Trigonal ZrWCSi from first principles

The starting structure is that of TaC (Fm-3m), with Ta replaced by equal parts of Zr and W and half of the C replaced by Si in one ordered arrangement.

r2SCAN: meta-GGA DFT (VASP), gave the structure
HSE06: hybrid DFT (VASP), at the r2SCAN geometry
PBEsol: plane-wave DFT (VASP), relaxed for itself
RPA@r2SCAN: random-phase approximation (VASP), at the r2SCAN geometry

Computing times, on virtual CPUs of a shared AMD EPYC server
Method | k-points | One run
r2SCAN (VASP) | 14×14×14 | not given
r2SCAN (GPAW) | 14×14×14 | 13 min on 8 CPUs
PBEsol (VASP) | 14×14×14 | not given
LAK (VASP) | 14×14×14 | not given
HSE06 (VASP) | 12×12×12 | not given
RPA@r2SCAN (VASP) | n/a | not given
One run is the wall time to compute the 4-atom cell from scratch, at fixed geometry with those k-points, plus any analysis of its bands, orbitals and charges, which differs between methods. HSE06 (VASP) takes its exact exchange from every second k-point along each axis. The RPA's time for a cell covers about twenty starts of its program, on the primitive cell and several k-meshes, which count as one run.

A machine-learned potential finds that this structure, once disturbed, distorts and gains at least 26 meV per atom. The formation energy's elemental references include diamond-cubic C. The RPA's numerical error is about 5 meV per atom in a crystal with a clear gap and 15 in one without, or at times three times that, so it doesn't resolve smaller differences. The Fermi velocity is from interpolated bands, which at times puts it 10 to 20% too low. HSE06 tends to make a metal's bands too wide and its moments too large, so a GGA is often nearer to measurement. The density of states is a broadened average over interpolated bands, and can be 20% or more from the value at the Fermi level itself.

The crystal is trigonal (R3m). Its primitive cell in extended XYZ format, in Å:
4
Lattice="-3.2718 0 0 1.6359 -2.8334 0 1.6359 0.9445 6.2812" pbc="T T T"
C 0 -1.889 1.713
Si 0 0 4.536
Zr 0 0 0.416
W -1.636 -0.944 2.757

At 0 K, the machine-learned potential MACE-MPA-0 finds it unstable, with imaginary vibration in a supercell of 16 atoms (down to 89i cm⁻¹).

Property | r2SCAN | HSE06 | PBEsol | RPA@r2SCAN
Formation energy (eV/atom) | −0.331 | n/a | −0.375 | −0.321
Volume per atom (Å³) | 14.56 | n/a | 14.26 | n/a
Density of states at E_F (states/eV per atom) | 0.25 | 0.15 | 0.40 | n/a
Mean Fermi velocity (10⁵ m/s) | 3.2 | n/a | 3.6 | n/a

It has no band gap in r2SCAN, and the states at the Fermi level are mainly Zr d and W d. It has none in HSE06 either.